Relaxed structures: Ti5Al2C3

In Ti5Al2C3, every Ti atom was replaced by Zr or Hf. Each began in the structure of Ti5Al2C3, and the atoms and the lattice relaxed within its symmetry.

Ti5Al2C3 (R-3m), relaxed in vdW-DF-C09 (SIESTA):
{"group": "R-3m", "cell": {"a": 3.056, "c": 48.377}, "sites": [["Al", "6c", 0, 0, 0.404], ["C", "3a", 0, 0, 0], ["C", "6c", 0, 0, 0.1401], ["Ti", "3b", 0, 0, 0.5], ["Ti", "6c", 0, 0, 0.2154], ["Ti", "6c", 0, 0, 0.3097]]}

Zr5Al2C3 (R-3m), relaxed in vdW-DF-C09 (SIESTA):
{"group": "R-3m", "cell": {"a": 3.311, "c": 51.557}, "sites": [["Al", "6c", 0, 0, 0.4036], ["C", "3a", 0, 0, 0], ["C", "6c", 0, 0, 0.1395], ["Zr", "3b", 0, 0, 0.5], ["Zr", "6c", 0, 0, 0.2168], ["Zr", "6c", 0, 0, 0.3089]]}

Hf5Al2C3 (R-3m), relaxed in r2SCAN (VASP):
{"group": "R-3m", "cell": {"a": 3.27, "c": 50.905}, "sites": [["Al", "6c", 0, 0, 0.4036], ["C", "3a", 0, 0, 0], ["C", "6c", 0, 0, 0.1395], ["Hf", "3b", 0, 0, 0.5], ["Hf", "6c", 0, 0, 0.2169], ["Hf", "6c", 0, 0, 0.3089]]}

Hf5Al2C3 (R-3m), relaxed in vdW-DF-C09 (SIESTA):
{"group": "R-3m", "cell": {"a": 3.265, "c": 50.842}, "sites": [["Al", "6c", 0, 0, 0.4036], ["C", "3a", 0, 0, 0], ["C", "6c", 0, 0, 0.1395], ["Hf", "3b", 0, 0, 0.5], ["Hf", "6c", 0, 0, 0.2169], ["Hf", "6c", 0, 0, 0.3088]]}

Zr5Al2C3 (R-3m), held on the lattice of Ti5Al2C3, relaxed in r2SCAN (VASP):
{"group": "R-3m", "cell": {"a": 3.067, "c": 48.492}, "sites": [["Al", "6c", 0, 0, 0.4031], ["C", "3a", 0, 0, 0], ["C", "6c", 0, 0, 0.1385], ["Zr", "3b", 0, 0, 0.5], ["Zr", "6c", 0, 0, 0.2197], ["Zr", "6c", 0, 0, 0.3072]]}

Zr5Al2C3 (R-3m), held on the lattice of Ti5Al2C3, relaxed in vdW-DF-C09 (SIESTA):
{"group": "R-3m", "cell": {"a": 3.056, "c": 48.375}, "sites": [["Al", "6c", 0, 0, 0.4031], ["C", "3a", 0, 0, 0], ["C", "6c", 0, 0, 0.1386], ["Zr", "3b", 0, 0, 0.5], ["Zr", "6c", 0, 0, 0.2198], ["Zr", "6c", 0, 0, 0.3072]]}
